Cd4Se3O (Cm)

Cd4Se3O was derived from CdSe (P63mc) by replacing 25% of the Se by O in an ordered pattern.

r2SCAN: meta-GGA DFT (VASP), gave the structure
HSE06: hybrid DFT (VASP), at the r2SCAN geometry
PBEsol: plane-wave DFT (VASP), relaxed for itself

Computing times, on virtual CPUs of a shared Intel Xeon server
Method | k-points | One run
r2SCAN (VASP) | 9×9×9 | 4.8 min on 12 CPUs
PBEsol (VASP) | 9×9×9 | 4.1 min on 4 CPUs
HSE06 (VASP) | 5×5×5 | 88 min on 16 CPUs
One run is the wall time to compute the 8-atom cell from scratch, at fixed geometry with those k-points, plus any analysis of its bands, orbitals and charges, which differs between methods.

Property | Method and value
Band gap (eV) | r2SCAN gives 0.18, HSE06 gives 0.66, PBEsol gives 0.00
Formation energy (eV/atom) | r2SCAN gives −0.779, PBEsol gives −0.601
Volume per atom (Å³) | r2SCAN gives 25.15, PBEsol gives 24.64
Bulk modulus (GPa) | r2SCAN gives 48, PBEsol gives 47
Shear modulus (GPa) | r2SCAN gives 12, PBEsol gives 11
Debye temperature from elasticity (K) | r2SCAN gives 166, PBEsol gives 161

The r2SCAN gap is so narrow that the bands may be crossed or inverted.

At 0 K, r2SCAN finds no imaginary vibration at the zone centre. Its r2SCAN energy of mixing from CdSe and CdO in the P63mc structure is +81 meV/atom.

The crystal is monoclinic (Cm). Its primitive cell in POSCAR format:
Cd4Se3O
1.0
-4.1932 0 0
0 7.1684 0.0154
2.0966 -3.5987 -6.7008
O Se Cd
1 3 4
Direct
0.8132 0.1467 0.6265
0.3032 0.6197 0.6065
0.0808 0.7568 0.1615
0.5457 0.2229 0.0913
0.9799 0.3374 0.9599
0.4972 0.8205 0.9944
0.2811 0.9797 0.5621
0.7453 0.3626 0.4906